Relaxed structures: Cr4Ru

Biaxial strain was applied to Cr4Ru in the (001) plane. Positive strain is tensile. The atoms and the rest of the lattice relaxed, so that the only stress is the imposed one.

Cr4Ru (I4/m), relaxed in MS-PBEl (VASP):
{"group": "I4/m", "cell": {"a": 6.419, "c": 2.85}, "sites": [["Cr", "8h", 0.1069, 0.6887, 0.5], ["Ru", "2a", 0, 0, 0]]}

Cr4Ru (I4/m), relaxed in HSE06 (our DFT code):
{"group": "I4/m", "cell": {"a": 6.399, "c": 2.845}, "sites": [["Cr", "8h", 0.1038, 0.6873, 0.5], ["Ru", "2a", 0, 0, 0]]}

Cr4Ru (I4/m), -2% biaxial strain in the (001) plane, relaxed in r2SCAN (our DFT code):
{"group": "I4/m", "cell": {"a": 6.309, "c": 2.902}, "sites": [["Cr", "8h", 0.1074, 0.6896, 0.5], ["Ru", "2a", 0, 0, 0]]}

Cr4Ru (I4/m), -2% biaxial strain in the (001) plane, relaxed in PBEsol (our DFT code):
{"group": "I4/m", "cell": {"a": 6.282, "c": 2.887}, "sites": [["Cr", "8h", 0.1092, 0.6892, 0.5], ["Ru", "2a", 0, 0, 0]]}

Cr4Ru (I4/m), -2% biaxial strain in the (001) plane, relaxed in MS-PBEl (VASP):
{"group": "I4/m", "cell": {"a": 6.291, "c": 2.895}, "sites": [["Cr", "8h", 0.1072, 0.6889, 0.5], ["Ru", "2a", 0, 0, 0]]}

Cr4Ru (I4/m), -2% biaxial strain in the (001) plane, relaxed in HSE06 (our DFT code):
{"group": "I4/m", "cell": {"a": 6.27, "c": 2.883}, "sites": [["Cr", "8h", 0.1051, 0.6881, 0.5], ["Ru", "2a", 0, 0, 0]]}

Cr4Ru (I4/m), -1% biaxial strain in the (001) plane, relaxed in r2SCAN (our DFT code):
{"group": "I4/m", "cell": {"a": 6.373, "c": 2.877}, "sites": [["Cr", "8h", 0.1073, 0.6894, 0.5], ["Ru", "2a", 0, 0, 0]]}

Cr4Ru (I4/m), -1% biaxial strain in the (001) plane, relaxed in PBEsol (our DFT code):
{"group": "I4/m", "cell": {"a": 6.346, "c": 2.86}, "sites": [["Cr", "8h", 0.1092, 0.689, 0.5], ["Ru", "2a", 0, 0, 0]]}

Cr4Ru (I4/m), -1% biaxial strain in the (001) plane, relaxed in MS-PBEl (VASP):
{"group": "I4/m", "cell": {"a": 6.355, "c": 2.871}, "sites": [["Cr", "8h", 0.107, 0.6888, 0.5], ["Ru", "2a", 0, 0, 0]]}

Cr4Ru (I4/m), -1% biaxial strain in the (001) plane, relaxed in HSE06 (our DFT code):
{"group": "I4/m", "cell": {"a": 6.334, "c": 2.864}, "sites": [["Cr", "8h", 0.1045, 0.6877, 0.5], ["Ru", "2a", 0, 0, 0]]}

Cr4Ru (I4/m), +1% biaxial strain in the (001) plane, relaxed in r2SCAN (our DFT code):
{"group": "I4/m", "cell": {"a": 6.502, "c": 2.833}, "sites": [["Cr", "8h", 0.1076, 0.6894, 0.5], ["Ru", "2a", 0, 0, 0]]}

Cr4Ru (I4/m), +1% biaxial strain in the (001) plane, relaxed in PBEsol (our DFT code):
{"group": "I4/m", "cell": {"a": 6.475, "c": 2.813}, "sites": [["Cr", "8h", 0.1099, 0.6889, 0.5], ["Ru", "2a", 0, 0, 0]]}

Cr4Ru (I4/m), +1% biaxial strain in the (001) plane, relaxed in MS-PBEl (VASP):
{"group": "I4/m", "cell": {"a": 6.484, "c": 2.829}, "sites": [["Cr", "8h", 0.107, 0.6888, 0.5], ["Ru", "2a", 0, 0, 0]]}

Cr4Ru (I4/m), +1% biaxial strain in the (001) plane, relaxed in HSE06 (our DFT code):
{"group": "I4/m", "cell": {"a": 6.462, "c": 2.829}, "sites": [["Cr", "8h", 0.1033, 0.6871, 0.5], ["Ru", "2a", 0, 0, 0]]}

Cr4Ru (I4/m), +2% biaxial strain in the (001) plane, relaxed in r2SCAN (our DFT code):
{"group": "I4/m", "cell": {"a": 6.566, "c": 2.813}, "sites": [["Cr", "8h", 0.108, 0.6895, 0.5], ["Ru", "2a", 0, 0, 0]]}

Cr4Ru (I4/m), +2% biaxial strain in the (001) plane, relaxed in PBEsol (our DFT code):
{"group": "I4/m", "cell": {"a": 6.539, "c": 2.792}, "sites": [["Cr", "8h", 0.1105, 0.6889, 0.5], ["Ru", "2a", 0, 0, 0]]}

Cr4Ru (I4/m), +2% biaxial strain in the (001) plane, relaxed in MS-PBEl (VASP):
{"group": "I4/m", "cell": {"a": 6.548, "c": 2.808}, "sites": [["Cr", "8h", 0.1073, 0.6889, 0.5], ["Ru", "2a", 0, 0, 0]]}

Cr4Ru (I4/m), +2% biaxial strain in the (001) plane, relaxed in HSE06 (our DFT code):
{"group": "I4/m", "cell": {"a": 6.526, "c": 2.814}, "sites": [["Cr", "8h", 0.1026, 0.6869, 0.5], ["Ru", "2a", 0, 0, 0]]}

Cr4Ru (I4/m), +2% biaxial strain in the (001) plane, other dimensions held, relaxed in r2SCAN (our DFT code):
{"group": "I4/m", "cell": {"a": 6.566, "c": 2.855}, "sites": [["Cr", "8h", 0.1073, 0.6895, 0.5], ["Ru", "2a", 0, 0, 0]]}

Cr4Ru (I4/m), +2% biaxial strain in the (001) plane, other dimensions held, relaxed in PBEsol (our DFT code):
{"group": "I4/m", "cell": {"a": 6.539, "c": 2.836}, "sites": [["Cr", "8h", 0.1098, 0.689, 0.5], ["Ru", "2a", 0, 0, 0]]}

Cr4Ru (I4/m), +2% biaxial strain in the (001) plane, other dimensions held, relaxed in MS-PBEl (VASP):
{"group": "I4/m", "cell": {"a": 6.548, "c": 2.85}, "sites": [["Cr", "8h", 0.1064, 0.6888, 0.5], ["Ru", "2a", 0, 0, 0]]}

Cr4Ru (I4/m), +2% biaxial strain in the (001) plane, other dimensions held, relaxed in HSE06 (our DFT code):
{"group": "I4/m", "cell": {"a": 6.526, "c": 2.846}, "sites": [["Cr", "8h", 0.1018, 0.6866, 0.5], ["Ru", "2a", 0, 0, 0]]}
